Relaxed structures: Sn3GeSi2N8

In Sn3GeSi2N8, one N atom in 16 (next to 2 Si and 2 Sn) was replaced by C, P or As. All runs used one cell of 28 atoms, in which the atoms and the lattice relaxed.

Sn3GeSi2N8 (R3m), relaxed in r2SCANh:
{"group": "R3m", "cell": {"a": 5.977, "c": 14.675}, "sites": [["Ge", "3a", 0, 0, 0.9965], ["N", "3a", 0, 0, 0.3737], ["N", "3a", 0, 0, 0.8716], ["N", "9b", 0.0229, 0.5115, 0.3685], ["N", "9b", 0.171, 0.3419, 0.2154], ["Si", "3a", 0, 0, 0.2538], ["Si", "3a", 0, 0, 0.6265], ["Sn", "9b", 0.0011, 0.5006, 0.1253]]}

Sn3GeSi2N8 (R3m), relaxed in HSE06:
{"group": "R3m", "cell": {"a": 5.978, "c": 14.675}, "sites": [["Ge", "3a", 0, 0, 0.9965], ["N", "3a", 0, 0, 0.3739], ["N", "3a", 0, 0, 0.8715], ["N", "9b", 0.0231, 0.5115, 0.3685], ["N", "9b", 0.1711, 0.3423, 0.2155], ["Si", "3a", 0, 0, 0.2538], ["Si", "3a", 0, 0, 0.6265], ["Sn", "9b", 0.0011, 0.5005, 0.1253]]}

C substituting for N (next to 2 Si and 2 Sn) in Sn3GeSi2N8 (R3m), 1 in 16, relaxed in r2SCAN:
28
Lattice="2.9913 -5.1811 0 3.0323 5.2048 0.0117 0.0328 3.4731 9.8706" pbc="T T T"
N 1.613 0.931 0.524
N 4.408 0.951 0.516
N 3.028 3.342 0.516
N 2.972 -1.738 0.567
Sn 3.005 -0.012 1.832
Sn 1.492 2.608 1.832
Sn 4.526 2.613 1.882
N 3.014 1.74 3.049
N 3.005 -3.405 3.196
N 1.544 -0.876 3.196
C 4.46 -0.879 3.234
Si 3.075 5.229 3.786
Si 3.023 -1.709 4.33
Ge 3.036 1.753 4.904
N 3.021 -0.088 5.481
N 1.434 2.66 5.481
N 4.655 2.687 5.464
N 3.065 5.223 5.562
Sn 1.55 4.349 6.792
Sn 4.548 4.356 6.805
Sn 3.055 6.942 6.805
N 3.029 -1.705 7.972
N 1.482 0.856 8.125
N 4.577 0.873 8.13
N 3.044 3.527 8.13
Si 3.025 1.747 8.684
Si 3.073 5.228 9.273
Ge 6.046 3.491 9.823

C substituting for N (next to 2 Si and 2 Sn) in Sn3GeSi2N8 (R3m), 1 in 16, relaxed in PBEsol:
28
Lattice="2.9923 -5.1828 0 3.0342 5.207 0.0107 0.0314 3.4733 9.8817" pbc="T T T"
N 1.618 0.934 0.521
N 4.409 0.953 0.512
N 3.03 3.342 0.512
N 2.973 -1.738 0.567
Sn 3.01 -0.011 1.837
Sn 1.496 2.613 1.837
Sn 4.53 2.615 1.883
N 3.016 1.741 3.052
N 3.005 -3.404 3.206
N 1.547 -0.878 3.206
C 4.46 -0.88 3.24
Si 3.073 5.229 3.784
Si 3.02 -1.711 4.33
Ge 3.036 1.753 4.91
N 3.02 -0.092 5.481
N 1.43 2.661 5.481
N 4.656 2.688 5.466
N 3.065 5.225 5.566
Sn 1.549 4.35 6.797
Sn 4.549 4.358 6.812
Sn 3.056 6.943 6.812
N 3.03 -1.706 7.98
N 1.48 0.854 8.14
N 4.58 0.871 8.145
N 3.044 3.531 8.145
Si 3.024 1.746 8.692
Si 3.07 5.228 9.28
Ge 6.049 3.492 9.837

C substituting for N (next to 2 Si and 2 Sn) in Sn3GeSi2N8 (R3m), 1 in 16, relaxed in r2SCAN+rVV10:
28
Lattice="2.9854 -5.1709 0 3.0268 5.1948 0.0114 0.0325 3.466 9.854" pbc="T T T"
N 1.609 0.929 0.522
N 4.401 0.949 0.515
N 3.022 3.337 0.515
N 2.966 -1.735 0.566
Sn 3 -0.012 1.829
Sn 1.49 2.604 1.829
Sn 4.518 2.608 1.879
N 3.008 1.736 3.045
N 2.999 -3.398 3.191
N 1.542 -0.875 3.191
C 4.454 -0.876 3.229
Si 3.07 5.219 3.778
Si 3.016 -1.706 4.322
Ge 3.03 1.749 4.897
N 3.014 -0.087 5.471
N 1.432 2.654 5.471
N 4.644 2.681 5.454
N 3.059 5.213 5.552
Sn 1.546 4.34 6.78
Sn 4.539 4.348 6.794
Sn 3.049 6.928 6.794
N 3.023 -1.702 7.959
N 1.479 0.854 8.112
N 4.568 0.871 8.117
N 3.038 3.52 8.117
Si 3.019 1.743 8.668
Si 3.066 5.217 9.256
Ge 6.035 3.484 9.808

C substituting for N (next to 2 Si and 2 Sn) in Sn3GeSi2N8 (R3m), 1 in 16, relaxed in HSE06:
28
Lattice="2.9788 -5.1594 0 3.0256 5.1864 0.0107 0.0331 3.4587 9.8387" pbc="T T T"
N 1.605 0.927 0.52
N 4.395 0.948 0.514
N 3.018 3.332 0.514
N 2.959 -1.731 0.569
Sn 2.991 -0.011 1.817
Sn 1.486 2.596 1.817
Sn 4.511 2.604 1.874
N 3.003 1.734 3.038
N 2.994 -3.385 3.185
N 1.544 -0.874 3.185
C 4.449 -0.871 3.227
Si 3.075 5.215 3.777
Si 3.008 -1.703 4.318
Ge 3.025 1.747 4.892
N 4.638 2.678 5.447
N 3.009 -0.086 5.464
N 1.43 2.649 5.464
N 3.057 5.205 5.549
Sn 1.546 4.332 6.768
Sn 4.536 4.342 6.783
Sn 3.049 6.917 6.783
N 3.019 -1.697 7.944
N 1.475 0.852 8.099
N 4.565 0.871 8.103
N 3.036 3.518 8.103
Si 3.015 1.741 8.655
Si 3.063 5.208 9.239
Ge 6.027 3.48 9.791

P substituting for N (next to 2 Si and 2 Sn) in Sn3GeSi2N8 (R3m), 1 in 16, relaxed in r2SCAN:
28
Lattice="3.0283 -5.2452 0 3.1272 5.3023 0.0093 0.0489 3.5251 9.9315" pbc="T T T"
N 2.974 -1.78 0.54
N 4.452 1.016 0.488
N 3.106 3.348 0.488
N 1.419 0.819 0.612
Sn 2.955 0 1.719
Sn 1.477 2.559 1.719
Sn 4.582 2.646 1.956
N 3.043 1.757 3.039
P 4.653 -0.811 3.206
N 3.07 -3.383 3.268
N 1.634 -0.895 3.268
Si 3.413 5.467 3.889
Si 2.971 -1.781 4.391
Ge 3.08 1.778 4.914
N 4.754 2.745 5.501
N 3.082 -0.08 5.561
N 1.472 2.709 5.561
N 3.207 5.348 5.636
Sn 4.682 4.438 6.844
Sn 3.156 7.081 6.844
Sn 1.609 4.426 6.871
N 3.077 -1.72 8.026
N 1.556 0.898 8.152
N 4.702 0.929 8.158
N 3.156 3.607 8.158
Si 3.132 1.808 8.719
Si 3.416 5.469 9.272
Ge 6.122 3.534 9.892

P substituting for N (next to 2 Si and 2 Sn) in Sn3GeSi2N8 (R3m), 1 in 16, relaxed in PBEsol:
28
Lattice="3.0277 -5.2441 0 3.104 5.2882 0.0245 0.0657 3.534 9.9577" pbc="T T T"
N 1.576 0.91 0.501
N 4.45 0.989 0.498
N 3.082 3.359 0.498
N 2.969 -1.782 0.558
Sn 2.989 0 1.757
Sn 1.494 2.588 1.757
Sn 4.573 2.64 1.923
N 3.05 1.761 3.06
N 3.08 -3.378 3.265
N 1.642 -0.887 3.265
P 4.658 -0.807 3.276
Si 3.424 5.473 3.92
Si 2.96 -1.787 4.413
Ge 3.085 1.781 4.94
N 4.74 2.737 5.539
N 3.073 -0.083 5.566
N 1.465 2.703 5.566
N 3.207 5.347 5.667
Sn 1.61 4.426 6.848
Sn 4.671 4.441 6.909
Sn 3.153 7.069 6.909
N 3.1 -1.706 8.044
N 1.528 0.882 8.199
N 4.682 0.909 8.199
N 3.128 3.601 8.199
Si 3.09 1.784 8.749
Si 3.21 5.349 9.332
Ge 6.143 3.547 9.92

P substituting for N (next to 2 Si and 2 Sn) in Sn3GeSi2N8 (R3m), 1 in 16, relaxed in r2SCAN+rVV10:
28
Lattice="3.0222 -5.2346 0 3.1 5.2795 0.0212 0.0609 3.5249 9.9255" pbc="T T T"
N 1.514 0.874 0.537
N 4.44 0.993 0.496
N 3.08 3.349 0.496
N 2.963 -1.779 0.554
Sn 2.967 0 1.743
Sn 1.483 2.569 1.743
Sn 4.563 2.634 1.933
N 3.038 1.754 3.047
P 4.64 -0.811 3.238
N 3.068 -3.38 3.257
N 1.629 -0.888 3.257
Si 3.4 5.453 3.904
Si 2.956 -1.783 4.391
Ge 3.077 1.777 4.919
N 4.733 2.733 5.515
N 3.072 -0.073 5.558
N 1.473 2.696 5.558
N 3.196 5.335 5.646
Sn 1.606 4.417 6.842
Sn 4.662 4.429 6.871
Sn 3.144 7.058 6.871
N 3.086 -1.708 8.019
N 1.53 0.883 8.164
N 4.676 0.915 8.164
N 3.13 3.592 8.164
Si 3.098 1.789 8.723
Si 3.28 5.383 9.29
Ge 6.123 3.535 9.886

P substituting for N (next to 2 Si and 2 Sn) in Sn3GeSi2N8 (R3m), 1 in 16, relaxed in r2SCANh:
28
Lattice="3.0168 -5.2252 0 3.1116 5.28 0.0098 0.0483 3.5114 9.8973" pbc="T T T"
N 2.96 -1.775 0.544
N 4.435 1.007 0.485
N 3.09 3.337 0.485
N 1.422 0.821 0.603
Sn 2.946 0.001 1.72
Sn 1.473 2.551 1.72
Sn 4.562 2.634 1.943
N 3.032 1.75 3.028
P 4.63 -0.81 3.199
N 3.056 -3.372 3.255
N 1.624 -0.893 3.255
Si 3.395 5.444 3.877
Si 2.955 -1.778 4.373
Ge 3.069 1.772 4.894
N 3.069 -0.073 5.543
N 1.472 2.694 5.543
N 4.73 2.731 5.486
N 3.192 5.326 5.62
Sn 1.603 4.409 6.84
Sn 4.663 4.422 6.823
Sn 3.144 7.053 6.823
N 3.067 -1.713 7.996
N 1.547 0.893 8.124
N 4.686 0.92 8.134
N 3.14 3.598 8.134
Si 3.114 1.798 8.694
Si 3.378 5.434 9.238
Ge 6.098 3.52 9.856

P substituting for N (next to 2 Si and 2 Sn) in Sn3GeSi2N8 (R3m), 1 in 16, relaxed in HSE06:
28
Lattice="3.0164 -5.2246 0 3.0871 5.2654 0.0234 0.062 3.5189 9.9108" pbc="T T T"
N 1.545 0.892 0.518
N 4.436 0.983 0.496
N 3.069 3.35 0.496
N 2.958 -1.775 0.562
Sn 2.97 0.002 1.751
Sn 1.486 2.571 1.751
Sn 4.551 2.627 1.92
N 3.036 1.753 3.039
N 3.062 -3.376 3.247
N 1.624 -0.885 3.247
P 4.621 -0.815 3.248
Si 3.388 5.439 3.902
Si 2.943 -1.784 4.387
Ge 3.07 1.772 4.907
N 3.061 -0.071 5.55
N 1.469 2.686 5.55
N 4.716 2.723 5.513
N 3.185 5.322 5.644
Sn 1.601 4.407 6.818
Sn 4.648 4.421 6.87
Sn 3.136 7.039 6.87
N 3.083 -1.703 8
N 1.521 0.878 8.155
N 4.665 0.904 8.156
N 3.115 3.589 8.156
Si 3.082 1.779 8.716
Si 3.22 5.342 9.282
Ge 6.113 3.529 9.865

As substituting for N (next to 2 Si and 2 Sn) in Sn3GeSi2N8 (R3m), 1 in 16, relaxed in r2SCAN:
28
Lattice="3.162 -5.2462 0.1004 3.1977 5.2627 -0.0348 0.1199 3.3737 9.8852" pbc="T T T"
N 3.195 3.098 0.4
N 3.06 -1.819 0.551
N 4.735 0.862 0.579
N 1.381 0.599 0.736
Sn 1.453 2.45 1.534
Sn 3.047 -0.068 1.777
Sn 4.689 2.539 2.007
N 3.14 1.677 3.079
N 3.162 -3.377 3.345
As 4.842 -0.979 3.278
N 1.646 -0.907 3.298
Si 3.486 5.463 3.849
Si 2.887 -1.724 4.382
Ge 3.242 1.669 4.988
N 4.978 2.66 5.494
N 3.214 -0.263 5.551
N 3.336 5.277 5.596
N 1.817 2.536 5.797
Sn 4.857 4.333 6.791
Sn 3.286 6.992 6.781
Sn 1.674 4.383 6.856
N 4.639 1.028 7.911
N 3.249 -1.803 8.092
N 1.716 0.806 8.164
N 3.319 3.752 8.241
Si 3.258 1.706 8.66
Si 3.964 5.137 9.264
Ge 3.265 8.447 9.806

As substituting for N (next to 2 Si and 2 Sn) in Sn3GeSi2N8 (R3m), 1 in 16, relaxed in PBEsol:
28
Lattice="3.1298 -5.2375 0.0843 3.197 5.2729 -0.0443 0.0894 3.381 9.8986" pbc="T T T"
N 3.19 3.125 0.393
N 3.021 -1.8 0.544
N 4.703 0.887 0.565
N 1.384 0.629 0.701
Sn 1.458 2.477 1.525
Sn 3.008 -0.057 1.774
Sn 4.683 2.555 2.023
N 3.091 1.712 3.058
As 4.852 -0.904 3.232
N 3.181 -3.383 3.344
N 1.704 -0.933 3.325
Si 3.551 5.452 3.851
Si 3.03 -1.815 4.439
Ge 3.174 1.693 4.958
N 4.921 2.652 5.483
N 3.189 -0.229 5.552
N 1.594 2.604 5.644
N 3.298 5.27 5.598
Sn 4.812 4.349 6.756
Sn 3.206 6.987 6.811
Sn 1.62 4.39 6.883
N 4.586 1.031 7.95
N 3.175 -1.789 8.097
N 1.663 0.828 8.15
N 3.271 3.736 8.228
Si 3.2 1.742 8.675
Si 3.898 5.163 9.256
Ge 3.218 8.467 9.825

As substituting for N (next to 2 Si and 2 Sn) in Sn3GeSi2N8 (R3m), 1 in 16, relaxed in r2SCAN+rVV10:
28
Lattice="3.1521 -5.2347 0.0959 3.1881 5.2515 -0.0323 0.1168 3.3727 9.8669" pbc="T T T"
N 3.182 3.095 0.399
N 3.045 -1.815 0.551
N 4.719 0.861 0.578
N 1.38 0.6 0.728
Sn 1.448 2.447 1.535
Sn 3.04 -0.065 1.774
Sn 4.675 2.542 2.002
N 3.126 1.678 3.071
N 3.156 -3.366 3.335
As 4.836 -0.968 3.267
N 1.647 -0.904 3.292
Si 3.483 5.453 3.844
Si 2.894 -1.727 4.374
Ge 3.231 1.67 4.976
N 3.206 -0.256 5.539
N 4.96 2.652 5.482
N 3.324 5.265 5.589
N 1.797 2.537 5.773
Sn 4.84 4.324 6.777
Sn 1.664 4.378 6.844
Sn 3.273 6.978 6.775
N 4.625 1.029 7.902
N 3.234 -1.792 8.074
N 1.703 0.81 8.144
N 3.302 3.737 8.226
Si 3.243 1.715 8.644
Si 3.94 5.13 9.246
Ge 3.249 8.435 9.792

As substituting for N (next to 2 Si and 2 Sn) in Sn3GeSi2N8 (R3m), 1 in 16, relaxed in r2SCANh:
28
Lattice="3.1521 -5.2276 0.0974 3.181 5.2401 -0.0322 0.1172 3.3651 9.8437" pbc="T T T"
N 3.183 3.093 0.397
N 3.045 -1.816 0.55
N 4.718 0.856 0.576
N 1.382 0.6 0.734
Sn 1.448 2.442 1.533
Sn 3.038 -0.07 1.779
Sn 4.671 2.529 1.999
N 3.14 1.662 3.07
N 3.14 -3.366 3.329
As 4.819 -0.987 3.26
N 1.628 -0.902 3.279
Si 3.457 5.441 3.832
Si 2.871 -1.714 4.357
Ge 3.229 1.665 4.961
N 3.2 -0.253 5.524
N 4.952 2.65 5.473
N 3.315 5.256 5.576
N 1.813 2.523 5.78
Sn 4.834 4.318 6.763
Sn 1.665 4.368 6.825
Sn 3.268 6.965 6.755
N 4.623 1.021 7.879
N 3.237 -1.794 8.057
N 1.706 0.805 8.124
N 3.303 3.733 8.207
Si 3.244 1.704 8.624
Si 3.942 5.118 9.225
Ge 3.25 8.422 9.769

As substituting for N (next to 2 Si and 2 Sn) in Sn3GeSi2N8 (R3m), 1 in 16, relaxed in HSE06:
28
Lattice="3.1532 -5.2223 0.0982 3.1839 5.2358 -0.0346 0.1153 3.3591 9.8442" pbc="T T T"
N 3.189 3.094 0.395
N 3.043 -1.811 0.547
N 4.724 0.855 0.578
N 1.388 0.601 0.735
Sn 1.446 2.447 1.514
Sn 3.037 -0.07 1.787
Sn 4.673 2.524 2.003
N 3.148 1.658 3.074
N 3.138 -3.361 3.333
As 4.823 -0.997 3.262
N 1.628 -0.903 3.282
Si 3.461 5.439 3.829
Si 2.876 -1.721 4.359
Ge 3.231 1.662 4.962
N 3.202 -0.254 5.523
N 4.95 2.645 5.474
N 3.315 5.248 5.576
N 1.804 2.52 5.776
Sn 4.836 4.315 6.758
Sn 1.663 4.361 6.825
Sn 3.266 6.957 6.754
N 4.625 1.018 7.878
N 3.236 -1.793 8.057
N 1.705 0.803 8.121
N 3.307 3.722 8.205
Si 3.244 1.71 8.619
Si 3.946 5.111 9.225
Ge 3.252 8.412 9.768
